Relaxed structures: Zr2As3PS12

Shear strain was applied to Zr2As3PS12 between [001] and [010]. The strain is the decrease of the right angle between them, in hundredths of a radian. Indices refer to the conventional cell of the ordered crystal (Pm). On the tetragonal axes of the simpler crystal in which As and P aren't told apart, [001] is of the type <100> and [010] is of the type <001>. Only the atoms relaxed in the strained cells.

Zr2As3PS12 (Pm), relaxed in r2SCAN+D3(BJ):
{"group": "Pm", "cell": {"a": 6.85, "b": 9.621, "c": 7.031, "beta": 92.48}, "sites": [["As", "1a", 0.0615, 0, 0.3378], ["As", "1a", 0.9322, 0, 0.6634], ["As", "1b", 0.3487, 0.5, 0.9408], ["P", "1b", 0.6765, 0.5, 0.0601], ["S", "1a", 0.1815, 0, 0.8628], ["S", "1a", 0.8136, 0, 0.1379], ["S", "1b", 0.1602, 0.5, 0.18], ["S", "1b", 0.8403, 0.5, 0.8268], ["S", "2c", 0.217, 0.1901, 0.3016], ["S", "2c", 0.2904, 0.3105, 0.7891], ["S", "2c", 0.7062, 0.3216, 0.2043], ["S", "2c", 0.7769, 0.1896, 0.701], ["Zr", "2c", 0.0021, 0.2506, 0.9992]]}

Zr2As3PS12 (Pm), +0.75% shear strain between [001] and [010], relaxed in PBE:
18
Lattice="-7.375 -0.0277 -0.0007 -0.1953 -0.0007 -7.1436 -0.0361 -9.6265 0" pbc="T T T"
As -2.677 -9.626 -6.691
S -1.397 -4.812 -6.047
S -6.54 -0.03 -5.879
S -2.315 -7.762 -5.657
S -2.263 -1.847 -5.635
S -6.132 -6.591 -5.064
S -6.109 -3.113 -5.066
P -7.114 -4.845 -4.849
As -0.497 -4.811 -2.504
S -1.543 -6.663 -2.057
S -1.517 -2.942 -2.063
S -5.302 -7.798 -1.446
S -5.251 -1.904 -1.422
S -1.082 -9.625 -1.236
S -6.178 -4.842 -1.105
As -4.917 -0.029 -0.39
Zr -0.041 -7.215 -0.02
Zr -0.013 -2.411 -0.023

Zr2As3PS12 (Pm), +0.75% shear strain between [001] and [010], relaxed in r2SCAN+D3(BJ):
18
Lattice="-7.03 -0.0276 -0.0467 -0.2307 -0.0007 -6.8465 -0.0344 -9.6207 -0.0002" pbc="T T T"
As -2.615 -9.622 -6.4
S -1.429 -4.809 -5.765
S -6.245 -0.03 -5.61
S -2.317 -7.792 -5.343
S -2.273 -1.82 -5.328
S -5.785 -6.565 -4.867
S -5.761 -3.133 -4.87
P -6.78 -4.842 -4.675
As -0.514 -4.808 -2.391
S -1.582 -6.623 -1.999
S -1.554 -2.977 -2.004
S -5.002 -7.825 -1.525
S -4.958 -1.862 -1.509
S -1.043 -9.618 -1.25
S -5.819 -4.84 -1.132
As -4.671 -0.028 -0.452
Zr -0.037 -7.209 -0.014
Zr -0.009 -2.411 -0.016

Zr2As3PS12 (Pm), +1.5% shear strain between [001] and [010], relaxed in PBE:
18
Lattice="-7.375 -0.0553 -0.0007 -0.1953 -0.0015 -7.1436 -0.0722 -9.6265 0" pbc="T T T"
As -2.713 -9.626 -6.692
S -1.415 -4.81 -6.047
S -6.54 -0.06 -5.879
S -2.359 -7.753 -5.669
S -2.254 -1.838 -5.624
S -6.162 -6.63 -5.062
S -6.115 -3.152 -5.068
P -7.132 -4.876 -4.849
As -0.514 -4.809 -2.504
S -1.575 -6.652 -2.055
S -1.521 -2.931 -2.065
S -5.347 -7.837 -1.459
S -5.244 -1.942 -1.41
S -1.118 -9.624 -1.236
S -6.196 -4.871 -1.105
As -4.917 -0.058 -0.39
Zr -0.073 -7.215 -0.018
Zr -7.391 -2.466 -0.025

Zr2As3PS12 (Pm), +1.5% shear strain between [001] and [010], relaxed in r2SCAN+D3(BJ):
18
Lattice="-7.03 -0.0553 -0.0467 -0.2307 -0.0015 -6.8465 -0.0688 -9.6207 -0.0005" pbc="T T T"
As -2.649 -9.623 -6.401
S -1.446 -4.807 -5.765
S -6.244 -0.061 -5.61
S -2.356 -7.788 -5.351
S -2.269 -1.816 -5.322
S -5.814 -6.603 -4.865
S -5.767 -3.171 -4.871
P -6.798 -4.873 -4.674
As -0.531 -4.807 -2.391
S -1.612 -6.613 -1.997
S -1.557 -2.966 -2.007
S -5.041 -7.858 -1.532
S -4.954 -1.895 -1.501
S -1.077 -9.616 -1.25
S -5.836 -4.869 -1.132
As -4.671 -0.055 -0.451
Zr -7.043 -2.467 -0.064
Zr -0.068 -7.209 -0.013

Zr2As3PS12 (Pm), +2.25% shear strain between [001] and [010], relaxed in PBE:
18
Lattice="-7.375 -0.083 -0.0007 -0.1953 -0.0022 -7.1436 -0.1083 -9.6265 0" pbc="T T T"
As -2.749 -9.625 -6.692
S -1.433 -4.809 -6.047
S -6.54 -0.089 -5.879
S -2.403 -7.745 -5.68
S -2.246 -1.828 -5.613
S -6.192 -6.669 -5.06
S -6.122 -3.191 -5.07
P -7.151 -4.908 -4.849
As -0.532 -4.806 -2.504
S -1.606 -6.641 -2.052
S -1.525 -2.92 -2.068
S -5.392 -7.875 -1.471
S -5.236 -1.979 -1.398
S -1.154 -9.622 -1.236
S -6.213 -4.901 -1.105
As -4.917 -0.088 -0.39
Zr -0.106 -7.215 -0.016
Zr -7.395 -2.493 -0.027

Zr2As3PS12 (Pm), +2.25% shear strain between [001] and [010], relaxed in r2SCAN+D3(BJ):
18
Lattice="-7.03 -0.0829 -0.0467 -0.2307 -0.0022 -6.8465 -0.1032 -9.6207 -0.0007" pbc="T T T"
As -2.684 -9.624 -6.401
S -1.464 -4.806 -5.765
S -6.244 -0.091 -5.61
S -2.395 -7.783 -5.359
S -2.264 -1.811 -5.314
S -5.844 -6.641 -4.864
S -5.773 -3.21 -4.873
P -6.816 -4.904 -4.674
As -0.548 -4.805 -2.391
S -1.643 -6.602 -1.995
S -1.559 -2.956 -2.01
S -5.08 -7.891 -1.54
S -4.95 -1.927 -1.493
S -1.112 -9.614 -1.25
S -5.853 -4.898 -1.132
As -4.67 -0.083 -0.451
Zr -7.046 -2.494 -0.065
Zr -0.1 -7.209 -0.012
